Relaxed structures: Hf3Ti3N4O6

One point defect at a time was put into Hf3Ti3N4O6: Hf vacancy (site 1 of 3); Ti-on-Hf antisite (site 2 of 3). The perfect cell has 48 atoms. Its lattice was held, and the atoms relaxed.

Hf3Ti3N4O6 (Cm), relaxed in PBEsol (VASP):
{"group": "Cm", "cell": {"a": 10.053, "b": 3.909, "c": 10.188, "beta": 90.4}, "sites": [["Hf", "2a", 0.3043, 0.5, 0.7515], ["Hf", "2a", 0.3539, 0.5, 0.0645], ["Hf", "2a", 0.3575, 0.5, 0.4327], ["N", "2a", 0.1872, 0.5, 0.9243], ["N", "2a", 0.1934, 0.5, 0.5695], ["N", "2a", 0.2531, 0.5, 0.2529], ["N", "2a", 0.2954, 0, 0.0763], ["O", "2a", 0.0492, 0, 0.1206], ["O", "2a", 0.0551, 0, 0.386], ["O", "2a", 0.2416, 0, 0.748], ["O", "2a", 0.309, 0, 0.4252], ["O", "2a", 0.4599, 0.5, 0.8853], ["O", "2a", 0.4648, 0.5, 0.6185], ["Ti", "2a", 0.1374, 0, 0.5564], ["Ti", "2a", 0.1419, 0, 0.9477], ["Ti", "2a", 0.1962, 0, 0.2405]]}

A neutral Ti-on-Hf antisite (site 2 of 3) in Hf3Ti3N4O6 (Cm), 48-atom cell, relaxed in PBEsol (VASP):
48
Lattice="-5.0265 -5.8628 -0.0043 -5.0265 5.8628 -0.0043 0.08 0 -10.1876" pbc="T T T"
Ti -6.39 -1.953 -9.666
Ti -1.292 0 -9.711
Ti -6.39 1.953 -9.666
N -6.872 0 -9.476
N -1.808 -1.954 -9.433
N -1.808 1.954 -9.433
O -9.528 0 -9.091
O -4.561 -1.932 -9.023
O -4.561 1.932 -9.023
O -7.395 -1.951 -7.651
Hf -2.998 -1.952 -7.662
Hf -8.035 0 -7.684
O -7.395 1.951 -7.651
Hf -2.998 1.952 -7.662
O -2.366 0 -7.601
O -4.62 -1.957 -6.299
O -9.652 0 -6.324
O -4.62 1.957 -6.299
N -1.902 -1.963 -5.802
N -6.936 0 -5.812
N -1.902 1.963 -5.802
Ti -6.358 -1.948 -5.661
Ti -1.346 0 -5.685
Ti -6.358 1.948 -5.661
Hf -3.556 -1.953 -4.4
Hf -8.596 0 -4.413
Hf -3.556 1.953 -4.4
O -8.104 -1.95 -4.322
O -3.061 0 -4.324
O -8.104 1.95 -4.322
O -5.553 -1.931 -3.93
O -0.523 0 -3.946
O -5.553 1.931 -3.93
N -2.518 -1.966 -2.564
N -2.518 1.966 -2.564
N -7.605 0 -2.533
Ti -7.008 -1.93 -2.433
Ti -1.905 0 -2.436
Ti -7.008 1.93 -2.433
O -5.528 -1.933 -1.228
O -0.405 0 -1.232
O -5.528 1.933 -1.228
N -8.041 -1.904 -0.768
N -2.941 0 -0.789
N -8.041 1.904 -0.768
Hf -3.554 -1.961 -0.662
Hf -3.554 1.961 -0.662
Ti -8.506 0 -0.639
